Tetragonal ZrAuPb2 from first principles

ZrAuPb2 was modelled from ZrCuSi2 (P4/nmm) by replacing Si by Pb, then replacing Cu by Au.

We optimised the atoms and lattice with plane-wave PBEsol in VASP, keeping the symmetry. For comparison we relaxed it with the machine-learned potential PET-MAD-S 1.6.

Computing times, on virtual CPUs of a shared server
Method | k-points | One run
PBEsol (VASP) | 9×9×5 | 3.5 min on 4 CPUs
LAK (VASP) | 9×9×5 | 8.6 min on 6 CPUs
PET-MAD-S 1.6 | n/a | under 1 s on 1 CPU
One run is the wall time to compute the 8-atom cell from scratch, at fixed geometry with those k-points, plus any analysis of its bands, orbitals and charges, which differs between methods.

The density of states is a broadened average over interpolated bands, and can be 20% or more from the value at the Fermi level itself.

The crystal is tetragonal (P4/nmm). Its primitive cell in JSON:
{"lattice_angstrom": [[4.4349, 0.0, 0.0], [0.0, 4.4349, 0.0], [0.0, 0.0, 9.2667]], "species": ["Pb", "Pb", "Pb", "Pb", "Au", "Au", "Zr", "Zr"], "fractional": [[0.0, 0.5, 0.2108], [0.5, 0.0, 0.7892], [0.5, 0.5, 0.5], [0.0, 0.0, 0.5], [0.0, 0.0, 0.0], [0.5, 0.5, 0.0], [0.5, 0.0, 0.2252], [0.0, 0.5, 0.7748]]}

At 0 K, PET-MAD-S 1.6 finds a vibration that is very soft or unstable.

Property | Method and value
Formation energy (eV/atom) | PBEsol gives −0.173, PET-MAD-S 1.6 gives −0.191
Volume per atom (Å³) | PBEsol gives 22.78, PET-MAD-S 1.6 gives 23.67
Bulk modulus (GPa) | PET-MAD-S 1.6 gives 62
Density of states at E_F (states/eV per atom) | PBEsol gives 0.58

It has no band gap in PBEsol. The force field EAM disagrees on the volume per atom, giving 26.60 Å³.